Relaxed structures: Al5N3PAs

The P and As atoms of Al5N3PAs were arranged in different patterns on the sites that they share. All patterns used one cell of 20 atoms with 4 of these sites, and the atoms and the lattice relaxed.

Al5N3PAs (Imm2), relaxed in HSE06 (VASP):
{"group": "Imm2", "cell": {"a": 3.471, "b": 3.471, "c": 23.226}, "sites": [["Al", "2b", 0, 0.5, 0.2311], ["Al", "2b", 0, 0.5, 0.3875], ["Al", "2b", 0, 0.5, 0.6032], ["Al", "2b", 0, 0.5, 0.8109], ["Al", "2b", 0, 0.5, 0.9674], ["As", "2a", 0, 0, 0.5355], ["N", "2a", 0, 0, 0.3492], ["N", "2a", 0, 0, 0.7724], ["N", "2a", 0, 0, 0.926], ["P", "2a", 0, 0, 0.167]]}

Al5N3PAs (C2221), relaxed in PBEsol (Quantum ESPRESSO):
{"group": "C222_1", "cell": {"a": 4.923, "b": 23.21, "c": 4.925}, "sites": [["Al", "4a", 0.2319, 0, 0], ["Al", "8c", 0.2487, 0.1322, 0.4958], ["Al", "8c", 0.2496, 0.2883, 0.4986], ["As", "4b", 0, 0.4354, 0.25], ["N", "4b", 0, 0.173, 0.75], ["N", "4b", 0, 0.2496, 0.25], ["N", "4b", 0, 0.3263, 0.75], ["P", "4b", 0, 0.067, 0.25]]}

Al5N3PAs (C2221), relaxed in r2SCAN (VASP):
{"group": "C222_1", "cell": {"a": 4.906, "b": 23.316, "c": 4.907}, "sites": [["Al", "4a", 0.2343, 0.5, 0.5], ["Al", "8c", 0.2483, 0.3687, 0.0042], ["Al", "8c", 0.2495, 0.2115, 0.0013], ["As", "4b", 0, 0.0645, 0.25], ["N", "4b", 0, 0.173, 0.75], ["N", "4b", 0, 0.2504, 0.25], ["N", "4b", 0, 0.3275, 0.75], ["P", "4b", 0, 0.4337, 0.25]]}

Al5N3PAs (C222), relaxed in PBEsol (Quantum ESPRESSO):
{"group": "C222", "cell": {"a": 4.924, "b": 23.215, "c": 4.923}, "sites": [["Al", "4k", 0.25, 0.25, 0.7685], ["Al", "8l", 0.2462, 0.3822, 0.249], ["Al", "8l", 0.2492, 0.0383, 0.7496], ["As", "4h", 0, 0.1855, 0.5], ["N", "2b", 0, 0.5, 0], ["N", "2d", 0, 0, 0.5], ["N", "4g", 0, 0.0769, 0], ["N", "4h", 0, 0.4236, 0.5], ["P", "4g", 0, 0.3171, 0]]}

Al5N3PAs (C222), relaxed in r2SCAN (VASP):
{"group": "C222", "cell": {"a": 4.907, "b": 23.318, "c": 4.906}, "sites": [["Al", "4k", 0.25, 0.25, 0.734], ["Al", "8l", 0.2461, 0.1187, 0.2515], ["Al", "8l", 0.2492, 0.4614, 0.7505], ["As", "4g", 0, 0.3145, 0], ["N", "2b", 0, 0.5, 0], ["N", "2d", 0, 0, 0.5], ["N", "4g", 0, 0.077, 0], ["N", "4h", 0, 0.4226, 0.5], ["P", "4h", 0, 0.1836, 0.5]]}
